Orthorhombic Zn2SnGeO6 from first principles

This crystal was built from ZnSiO3 (C2/c) by replacing Si by Ge, then replacing 50% of the Ge by Sn in an ordered pattern.

The geometry is from PBE (VASP, 520 eV cutoff) under symmetry constraints. Single-point runs followed with the hybrid r2SCANh (VASP). Values from the machine-learned potential MACE-MPA-0 follow a separate relaxation.

Computing times, on virtual CPUs of a shared server
Method | k-points | One run
PBE (VASP) | 5×5×5 | 3.4 min on 6 CPUs
r2SCAN (VASP) | 5×5×5 | 5.6 min on 12 CPUs
r2SCANh (VASP) | 3×3×3 | 9.4 min on 16 CPUs
MACE-MPA-0 | n/a | under 1 s on 1 CPU
One run is the wall time to compute the 20-atom cell from scratch, at fixed geometry with those k-points, plus any analysis of its bands, orbitals and charges, which differs between methods.

A machine-learned potential finds that this structure, once disturbed, distorts and gains at least 12 meV per atom.

The crystal is orthorhombic, Ima2 (No. 46), with a = 5.898 Å, b = 10.150 Å, c = 10.607 Å. Its sites are O 8c (0.009, 0.3451, 0.2369), 4b (1/4, 0.3788, 0.0129), 4b (1/4, 0.6080, 0.4936), 4b (1/4, 0.1135, 0.1343), 4b (3/4, 0.0973, 0.3719); Ge 4b (1/4, 0.2869, 0.1559); Sn 4b (1/4, 0.7131, 0.3373); Zn 4a (0, 0, 0.0632), 4a (0, 0, 0.4572). Zn has 4 O at 1.98 to 2.02 Å; Sn has 4 O at 1.96 to 1.97 Å; Ge has 4 O at 1.76 to 1.78 Å.

At 0 K, MACE-MPA-0 finds it unstable, with imaginary vibration at the zone centre (down to 82i cm⁻¹).

Property | Method and value
Band gap (eV) | PBE gives 1.74, r2SCANh gives 3.12
Formation energy (eV/atom) | PBE gives −1.444, MACE-MPA-0 gives −1.602
Volume per atom (Å³) | PBE gives 15.87, MACE-MPA-0 gives 16.50
Harmonic-mean electron mass (m_e) | PBE gives 0.308
Harmonic-mean hole mass (m_e) | PBE gives 2.18

In PBE the gap is direct; the valence edge is mainly O p.